Crystal record: Ag12SnSb3 (Fmm2)

This crystal was modelled from Ag3Sn (Pmmn) by replacing 75% of the Sn by Sb in an ordered pattern.

Method
Structure relaxed by r2SCAN in the program VASP. Relaxed separately: PBEsol (VASP) and the machine-learned potential PET-OMat-S.

Computing times, on virtual CPUs of a shared Intel Xeon server
Method | k-points | One run
r2SCAN (VASP) | 5×5×5 | 3.2 min on 6 CPUs
PBEsol (VASP) | 5×5×5 | 3.8 min on 2 CPUs
PET-OMat-S | n/a | under 1 s on 1 CPU
One run is the wall time to compute the 16-atom cell from scratch, at fixed geometry with those k-points, plus any analysis of its bands, orbitals and charges, which differs between methods.

The density of states is a broadened average over interpolated bands, and can be 20% or more from the value at the Fermi level itself.

Structure
The crystal is orthorhombic (Fmm2). Its primitive cell in extended XYZ format, in Å:
16
Lattice="-4.824 0 -5.2728 4.824 0 -5.2728 4.824 -6.0658 0" pbc="T T T"
Ag 2.434 -3.033 -4.374
Ag 2.39 -3.033 -9.647
Ag 4.824 -6.057 -6.2
Ag 0 -0.008 -0.928
Ag 2.392 -4.527 -1.803
Ag 2.432 -4.527 -7.076
Ag 4.824 -4.545 -8.721
Ag 4.824 -4.539 -3.48
Ag 2.392 -1.539 -1.803
Ag 2.432 -1.539 -7.076
Ag 0 -1.521 -3.448
Ag 0 -1.527 -8.753
Sb -2.412 0 -4.371
Sb 2.412 0 -4.371
Sb 0 -3.033 -6.16
Sn 4.824 -3.033 -6.154

Stability
At 0 K, PET-OMat-S finds no imaginary vibration at the zone centre. In r2SCAN it is unstable against its elements.

Properties
Method | Formation energy (eV/atom) | Volume per atom (Å³) | Bulk modulus (GPa) | Density of states within 0.4 eV of E_F (states/eV per atom)
r2SCAN | 0.034 | 19.29 | n/a | 0.23
PBEsol | −0.004 | 18.50 | n/a | 0.25
PET-OMat-S | 0.006 | 19.70 | 75 | n/a

It has no band gap in r2SCAN.